Cubic Lu2Zr2S7 from first principles

Lu2Zr2S7 was derived from La2Zr2O7 (Fd-3m) by replacing La by Lu, then replacing O by S.

Our DFT code relaxed the cell in HSE06, with our DFT code's soft PAW datasets, plane waves to 420 eV, Gaussian smearing of 0.02 eV. A copy was also relaxed with r2SCAN (our DFT code) and the machine-learned potential SevenNet-l3i5.

Computing times, on virtual CPUs of a shared AMD EPYC server
Method | k-points | One run
HSE06 (our DFT code) | 3×3×3 | 58 s on 4 CPUs
HSE06 (VASP) | 2×2×2 | not given
r2SCAN (our DFT code) | 3×3×3 | 44 s on 1 CPU
SCAN (VASP) | 3×3×3 | not given
TASK (VASP) | 3×3×3 | not given
revPBE0 (VASP) | 2×2×2 | not given
SevenNet-l3i5 | n/a | under 1 s on 1 CPU
One run is the wall time to compute the 22-atom cell from scratch, at fixed geometry with those k-points, plus any analysis of its bands, orbitals and charges, which differs between methods. Semilocal runs correct the energies, forces and stresses of HSE06 (VASP) for a coarse k-mesh, and a single run's time leaves them out.

A machine-learned potential finds that this structure, once disturbed, distorts and gains at least 39 meV per atom. The formation energy's elemental references include the S8 molecule.

The crystal is cubic, Fd-3m (No. 227, origin choice 1), with a = 12.642 Å. Its sites are S 8a (0, 0, 0), 48f (0, 0, 0.2808); Zr 16d (0.1250, 0.1250, 0.6250); Lu 16c (0.1250, 0.1250, 0.1250). Lu has 8 S at 2.74 to 2.98 Å; Zr has 6 S at 2.53 Å.

Property | HSE06 | r2SCAN | SevenNet-l3i5
Band gap (eV) | 1.31 | 0.77 | n/a
Formation energy (eV/atom) | −1.752 | −1.819 | −1.570
Volume per atom (Å³) | 22.96 | 23.00 | 23.20
Bulk modulus (GPa) | n/a | n/a | 81
Harmonic-mean electron mass (m_e) | n/a | 0.359 | n/a
Shear modulus (GPa) | n/a | n/a | 27

In HSE06 the gap is nearly direct; the valence edge is mainly S p; the conduction edge is mainly Zr d. revPBE0 typically makes a semiconductor's gap 0.6 eV too wide. The hybrid revPBE0 in the program VASP disagrees on the band gap, giving 2.06 eV. LDA in the program VASP disagrees on the band gap, giving 0.10 eV.

At 0 K, PBEsol in our DFT code finds it unstable, with imaginary vibration at the zone centre (down to 96i cm⁻¹).